Ba2SrCaSe4 (P2/m)

The starting structure is a calculated one from the Alexandria database (agm004824665).

Method
The geometry is from r2SCAN (our DFT code, 500 eV cutoff) under symmetry constraints. Single-point runs followed with the hybrid HSE06 (our DFT code). Values from PBEsol (our DFT code) and the machine-learned potential SevenNet-l3i5 follow a separate relaxation.

Computing times, on virtual CPUs of a shared AMD EPYC server
Method | k-points | One run
r2SCAN (our DFT code) | 4×6×4 | 65 s on 1 CPU
PBEsol (our DFT code) | 4×6×4 | 46 s on 1 CPU
r2SCAN+D3(BJ) (GPAW) | 4×6×4 | not given
MN15-L (VASP) | 4×6×4 | not given
HISS (our DFT code) | 2×3×2 | 53 s on 1 CPU
HSE06 (our DFT code) | 2×3×2 | 46 s on 1 CPU
SevenNet-l3i5 | n/a | under 1 s on 1 CPU
One run is the wall time to compute the 8-atom cell from scratch, at fixed geometry with those k-points, plus any analysis of its bands, orbitals and charges, which differs between methods.

Structure
The crystal is monoclinic, P2/m (No. 10), with a = 7.805 Å, b = 4.507 Å, c = 7.829 Å, β = 109.4°. Its sites are Ca 1g (1/2, 0, 1/2); Se 2m (0.250, 0, 0.732), 2n (0.263, 1/2, 0.272); Sr 1f (0, 1/2, 1/2); Ba 1a (0, 0, 0), 1e (1/2, 1/2, 0). Ba has 6 Se at 3.25 to 3.30 Å; Sr has 6 Se at 3.13 to 3.14 Å; Ca has 6 Se at 3.08 Å.

Properties
Band gap (eV): r2SCAN gives 2.35, HSE06 gives 2.79, PBEsol gives 1.77
Formation energy (eV/atom): r2SCAN gives −2.339, PBEsol gives −2.042, SevenNet-l3i5 gives −2.032
Volume per atom (Å³): r2SCAN gives 32.47, PBEsol gives 31.19, SevenNet-l3i5 gives 33.06
Mean static permittivity: r2SCAN gives 12.1, PBEsol gives 13.2
Bulk modulus (GPa): PBEsol gives 44, SevenNet-l3i5 gives 38
Harmonic-mean hole mass (m_e): r2SCAN gives 0.53, PBEsol gives 0.44
Mean electronic permittivity: r2SCAN gives 4.88, PBEsol gives 5.64

In r2SCAN the gap is nearly direct; the valence edge is mainly Se p; the conduction edge is mainly Ba d and Sr d.

Stability
At 0 K, r2SCAN finds no imaginary vibration at the zone centre.